Crystal record: AgCrS2O8 (C2/m)

The starting structure is Materials Project mp-1213773.

VASP relaxed the atoms and the lattice in PBE+U, with PBE PAW potentials (O, S, Cr_pv, Ag), a 520 eV cutoff, Gaussian smearing of 0.05 eV, U = 3.7 eV on Cr d and 5×5×3 k-points along the computed cell's own vectors. r2SCAN was run once at that geometry, with no U, from the same starting spins. Its potential for Cr has the 3p shell in the core. The spins are collinear and spin–orbit coupling is left out, so no moment has an orbital part. An atom's moment is the part within a sphere round it, so the atoms' moments needn't add up to the cell's. In a test, such moments on V to Ni lay typically 0.2 to 0.4 μB from measured ordered moments. In a test, a search of spin orders like the one below ended with antiparallel spins for three in four known antiferromagnets, and with parallel ones for seven in eight ferromagnets.

Computing times, on virtual CPUs of a shared Intel Xeon server
Method | k-points | Work | Runs | Total CPU time
PBE+U (VASP) | 5×5×3 | 1 cell of 12 atoms, relaxed | 7 | 2.4 h
r2SCAN (VASP) | 5×5×3 | 1 cell of 12 atoms, fixed geometry | 1 | 14 min
A total includes any relaxation, mostly from another method's geometry, and further runs for band edges, spin states, other properties or references, whose cells and meshes can differ.

The PBE+U formation energy is against the pure elements, each relaxed by the same method but with no U on Cr. It includes the fitted corrections of Wang et al. (2021) that the Materials Project uses: −0.687 eV for each O and −1.999 eV for each Cr. In a test on known compounds, such values lay typically 0.05 eV per atom from measured enthalpies, and over 0.18 in one case of ten. It doesn't show whether the crystal is stable against other compounds.

The crystal is monoclinic (C2/m). Its 12-atom cell in fractional coordinates:
a, b, c = 4.877, 4.877, 7.636 Å; α, β, γ = 86.97°, 86.97°, 64.7°
O 0.2605 0.2605 0.3817
O 0.7395 0.7395 0.6183
O 0.217 0.6831 0.1884
O 0.783 0.3169 0.8116
O 0.3169 0.783 0.8116
O 0.6831 0.217 0.1884
O 0.2318 0.2318 0.0603
O 0.7682 0.7682 0.9397
S 0.342 0.342 0.2067
S 0.658 0.658 0.7933
Cr 0 0 0
Ag 0 0 0.5

Spin moments in μB, in the same order of atoms:
PBE+U: 0.00 0.00 −0.01 −0.01 −0.01 −0.01 0.00 0.00 0.01 0.01 2.93 0.00
r2SCAN: 0.00 0.00 0.00 0.00 0.00 0.00 0.01 0.01 0.01 0.01 2.87 0.00

Net spin moment of the 12-atom cell: PBE+U gives 3.00 μB, r2SCAN gives 3.00 μB
Formation energy: PBE+U gives −1.793 eV/atom
Volume: PBE+U gives 13.66 Å³ per atom

In PBE+U the state given has parallel spins, and a gap at the computed k-points. Its spins started with sizes of 4 μB on Cr. The crystal was first relaxed from a start with parallel spins, and two other patterns of signs were then tried at that geometry. The first state is the one given. The nearest other had antiparallel spins that cancel, and lay within 1 meV per atom of Cr of it, above or below. So small a difference leaves the true order open. The relaxation kept the symmetry of the atoms and their starting spins. Any distortions of under 0.02 Å were then averaged out.